Relaxed structures: Ti3Fe2Al

Films of Ti3Fe2Al with (101) faces were cut to different thicknesses. Each has the bulk's composition, and bare surfaces. Indices refer to the conventional cell of the ordered crystal (P4/mmm). On the cubic axes of the simpler crystal in which Al and Fe aren't told apart, (101) is of the type {310}. The in-plane lattice was held at the bulk's, and all atoms relaxed.

Ti3Fe2Al (P4/mmm), relaxed in PBEsol (GPAW):
{"group": "P4/mmm", "cell": {"a": 2.916, "c": 9.592}, "sites": [["Al", "1d", 0.5, 0.5, 0.5], ["Fe", "2h", 0.5, 0.5, 0.1531], ["Ti", "1a", 0, 0, 0], ["Ti", "2g", 0, 0, 0.3049]]}

The (101) surface of Ti3Fe2Al (P4/mmm), 5.6 Å film, relaxed in r2SCAN (VASP):
12
Lattice="10.0234 0 0 0 2.9382 0 0 0 17.7148" pbc="T T F"
Ti 6.428 0 6.72
Al 4.056 1.469 6.894
Fe 1.267 1.469 6.95
Ti 9.415 0 7.458
Fe 7.375 1.469 8.324
Ti 2.19 0 8.465
Ti 5.302 0 9.25
Fe 0.117 1.469 9.391
Ti 8.101 0 10.257
Al 3.436 1.469 10.821
Fe 6.225 1.469 10.765
Ti 1.065 0 10.995

The (101) surface of Ti3Fe2Al (P4/mmm), 5.6 Å film, relaxed in PBEsol (GPAW):
12
Lattice="10.0373 0 0 0 2.9149 0 0 0 17.7148" pbc="T T F"
Ti 6.457 0 6.744
Al 4.051 1.457 6.869
Fe 1.279 1.457 6.993
Ti 9.435 0 7.465
Fe 7.394 1.457 8.324
Ti 2.211 0 8.488
Ti 5.291 0 9.227
Fe 0.109 1.457 9.391
Ti 8.106 0 10.25
Fe 6.224 1.457 10.721
Al 3.452 1.457 10.845
Ti 1.046 0 10.971

The (101) surface of Ti3Fe2Al (P4/mmm), 8.3 Å film, relaxed in r2SCAN (VASP):
18
Lattice="10.0234 0 0 0 2.9382 0 0 0 20.4969" pbc="T T F"
Ti 6.414 0 6.751
Fe 1.138 1.469 6.811
Al 4.091 1.469 7.065
Ti 9.343 0 7.401
Ti 2.051 0 8.302
Fe 7.413 1.469 8.388
Ti 5.483 0 9.267
Fe 0.2 1.469 9.349
Ti 8.336 0 10.248
Al 3.324 1.469 10.248
Fe 6.449 1.469 11.148
Ti 1.166 0 11.23
Fe 9.259 1.469 12.109
Ti 4.598 0 12.195
Ti 7.329 0 13.096
Al 2.558 1.469 13.431
Ti 0.234 0 13.746
Fe 5.51 1.469 13.686

The (101) surface of Ti3Fe2Al (P4/mmm), 8.3 Å film, relaxed in PBEsol (GPAW):
18
Lattice="10.0373 0 0 0 2.9149 0 0 0 20.4969" pbc="T T F"
Ti 6.427 0 6.789
Fe 1.138 1.457 6.835
Al 4.082 1.457 7.099
Ti 9.346 0 7.416
Ti 2.033 0 8.327
Fe 7.432 1.457 8.393
Ti 5.502 0 9.28
Fe 0.175 1.457 9.347
Ti 8.348 0 10.248
Al 3.329 1.457 10.248
Ti 1.156 0 11.216
Fe 6.483 1.457 11.15
Fe 9.263 1.457 12.104
Ti 4.625 0 12.17
Ti 7.349 0 13.081
Al 2.576 1.457 13.398
Ti 0.231 0 13.708
Fe 5.52 1.457 13.662

The (101) surface of Ti3Fe2Al (P4/mmm), 11.1 Å film, relaxed in r2SCAN (VASP):
24
Lattice="10.0234 0 0 0 2.9382 0 0 0 23.2789" pbc="T T F"
Ti 6.426 0 6.767
Fe 1.159 1.469 6.781
Al 4.101 1.469 7.002
Ti 9.354 0 7.378
Ti 2.085 0 8.251
Fe 7.429 1.469 8.383
Ti 5.453 0 9.256
Fe 0.21 1.469 9.313
Ti 8.33 0 10.223
Al 3.291 1.469 10.264
Ti 1.082 0 11.16
Fe 6.498 1.469 11.185
Ti 4.723 0 12.118
Fe 9.33 1.469 12.094
Al 2.514 1.469 13.015
Ti 7.498 0 13.056
Ti 0.352 0 14.023
Fe 5.595 1.469 13.966
Fe 8.4 1.469 14.896
Ti 3.72 0 15.028
Ti 6.474 0 15.901
Al 1.704 1.469 16.277
Ti 9.402 0 16.512
Fe 4.646 1.469 16.498

The (101) surface of Ti3Fe2Al (P4/mmm), 11.1 Å film, relaxed in PBEsol (GPAW):
24
Lattice="10.0373 0 0 0 2.9149 0 0 0 23.2789" pbc="T T F"
Ti 6.444 0 6.804
Fe 1.164 1.457 6.816
Al 4.099 1.457 7.03
Ti 9.363 0 7.408
Ti 2.081 0 8.286
Fe 7.445 1.457 8.397
Ti 5.473 0 9.274
Fe 0.186 1.457 9.318
Ti 8.336 0 10.236
Al 3.304 1.457 10.28
Ti 1.068 0 11.151
Fe 6.51 1.457 11.19
Ti 4.745 0 12.128
Fe 9.34 1.457 12.089
Ti 7.515 0 13.043
Al 2.509 1.457 12.999
Ti 0.34 0 14.005
Fe 5.627 1.457 13.961
Fe 8.405 1.457 14.882
Ti 3.732 0 14.993
Ti 6.487 0 15.871
Al 1.714 1.457 16.249
Ti 9.407 0 16.475
Fe 4.649 1.457 16.463
